Relaxed structures: InGa3O6

In InGa3O6, every Ga atom was replaced by Al or Sc. Each began in the structure of InGa3O6, and the atoms and the lattice relaxed within its symmetry.

InGa3O6 (Cm), relaxed in r2SCAN (VASP):
{"group": "Cm", "cell": {"a": 11.513, "b": 3.179, "c": 6.758, "beta": 108.7}, "sites": [["Ga", "2a", 0.1506, 0.5, 0.3172], ["Ga", "2a", 0.357, 0, 0.5956], ["Ga", "2a", 0.393, 0.5, 0.1812], ["In", "2a", 0.1445, 0, 0.8383], ["O", "2a", 0.012, 0.5, 0.7661], ["O", "2a", 0.155, 0, 0.1568], ["O", "2a", 0.1863, 0, 0.5462], ["O", "2a", 0.2854, 0.5, 0.9181], ["O", "2a", 0.3387, 0.5, 0.4268], ["O", "2a", 0.4776, 0, 0.2538]]}

InGa3O6 (Cm), relaxed in TPSS (VASP):
{"group": "Cm", "cell": {"a": 11.522, "b": 3.193, "c": 6.809, "beta": 108.48}, "sites": [["Ga", "2a", 0.1504, 0.5, 0.3164], ["Ga", "2a", 0.3561, 0, 0.5977], ["Ga", "2a", 0.39, 0.5, 0.1798], ["In", "2a", 0.1437, 0, 0.8376], ["O", "2a", 0.011, 0.5, 0.7718], ["O", "2a", 0.1617, 0, 0.1599], ["O", "2a", 0.1842, 0, 0.5441], ["O", "2a", 0.2857, 0.5, 0.9136], ["O", "2a", 0.3405, 0.5, 0.4303], ["O", "2a", 0.4767, 0, 0.2487]]}

InAl3O6 (C2/m), relaxed in r2SCAN (VASP):
{"group": "C2/m", "cell": {"a": 10.684, "b": 3.181, "c": 6.639, "beta": 108.05}, "sites": [["Al", "2c", 0, 0, 0.5], ["Al", "4i", 0.2219, 0.5, 0.6744], ["In", "2b", 0, 0.5, 0], ["O", "4i", 0.0499, 0.5, 0.6958], ["O", "4i", 0.1404, 0, 0.1056], ["O", "4i", 0.1764, 0, 0.5391]]}

InAl3O6 (C2/m), relaxed in TPSS (VASP):
{"group": "C2/m", "cell": {"a": 10.749, "b": 3.204, "c": 6.676, "beta": 108.02}, "sites": [["Al", "2c", 0, 0, 0.5], ["Al", "4i", 0.2221, 0.5, 0.6749], ["In", "2b", 0, 0.5, 0], ["O", "4i", 0.0497, 0.5, 0.6956], ["O", "4i", 0.1406, 0, 0.1048], ["O", "4i", 0.1766, 0, 0.5395]]}

InSc3O6 (Cm), relaxed in r2SCAN (VASP):
{"group": "Cm", "cell": {"a": 11.942, "b": 3.192, "c": 6.813, "beta": 106.78}, "sites": [["In", "2a", 0.1384, 0, 0.8231], ["O", "2a", 0.0244, 0.5, 0.7953], ["O", "2a", 0.1581, 0, 0.5207], ["O", "2a", 0.2112, 0, 0.15], ["O", "2a", 0.2942, 0.5, 0.8557], ["O", "2a", 0.3402, 0.5, 0.4722], ["O", "2a", 0.4701, 0, 0.2081], ["Sc", "2a", 0.147, 0.5, 0.3248], ["Sc", "2a", 0.3517, 0, 0.6699], ["Sc", "2a", 0.3646, 0.5, 0.1801]]}

InSc3O6 (Cm), relaxed in TPSS (VASP):
{"group": "Cm", "cell": {"a": 12.002, "b": 3.202, "c": 6.838, "beta": 106.92}, "sites": [["In", "2a", 0.1385, 0, 0.8228], ["O", "2a", 0.0237, 0.5, 0.7968], ["O", "2a", 0.1587, 0, 0.5195], ["O", "2a", 0.2126, 0, 0.1515], ["O", "2a", 0.2938, 0.5, 0.8551], ["O", "2a", 0.3397, 0.5, 0.4719], ["O", "2a", 0.4703, 0, 0.2087], ["Sc", "2a", 0.1474, 0.5, 0.3235], ["Sc", "2a", 0.3507, 0, 0.6695], ["Sc", "2a", 0.3647, 0.5, 0.1806]]}

InSc3O6 (Cm), held on the lattice of InGa3O6, relaxed in r2SCAN (VASP):
{"group": "Cm", "cell": {"a": 11.51, "b": 3.179, "c": 6.758, "beta": 108.69}, "sites": [["In", "2a", 0.138, 0, 0.8182], ["O", "2a", 0.027, 0.5, 0.8161], ["O", "2a", 0.1517, 0, 0.5123], ["O", "2a", 0.2139, 0, 0.1524], ["O", "2a", 0.2919, 0.5, 0.8528], ["O", "2a", 0.3469, 0.5, 0.4796], ["O", "2a", 0.4679, 0, 0.1954], ["Sc", "2a", 0.1472, 0.5, 0.3168], ["Sc", "2a", 0.351, 0, 0.6739], ["Sc", "2a", 0.3645, 0.5, 0.1827]]}

InSc3O6 (Cm), held on the lattice of InGa3O6, relaxed in PBEsol (VASP):
{"group": "Cm", "cell": {"a": 11.465, "b": 3.175, "c": 6.751, "beta": 108.49}, "sites": [["In", "2a", 0.1384, 0, 0.8196], ["O", "2a", 0.0263, 0.5, 0.8159], ["O", "2a", 0.1518, 0, 0.5119], ["O", "2a", 0.2143, 0, 0.1539], ["O", "2a", 0.2925, 0.5, 0.8527], ["O", "2a", 0.3464, 0.5, 0.4786], ["O", "2a", 0.4678, 0, 0.1959], ["Sc", "2a", 0.1473, 0.5, 0.3177], ["Sc", "2a", 0.3504, 0, 0.6716], ["Sc", "2a", 0.3648, 0.5, 0.1822]]}

InSc3O6 (Cm), held on the lattice of InGa3O6, relaxed in TPSS (VASP):
{"group": "Cm", "cell": {"a": 11.52, "b": 3.193, "c": 6.806, "beta": 108.45}, "sites": [["In", "2a", 0.1383, 0, 0.8193], ["O", "2a", 0.0263, 0.5, 0.819], ["O", "2a", 0.1521, 0, 0.5123], ["O", "2a", 0.2147, 0, 0.154], ["O", "2a", 0.2919, 0.5, 0.8517], ["O", "2a", 0.3467, 0.5, 0.4781], ["O", "2a", 0.468, 0, 0.196], ["Sc", "2a", 0.1477, 0.5, 0.3175], ["Sc", "2a", 0.3501, 0, 0.6711], ["Sc", "2a", 0.3642, 0.5, 0.1811]]}
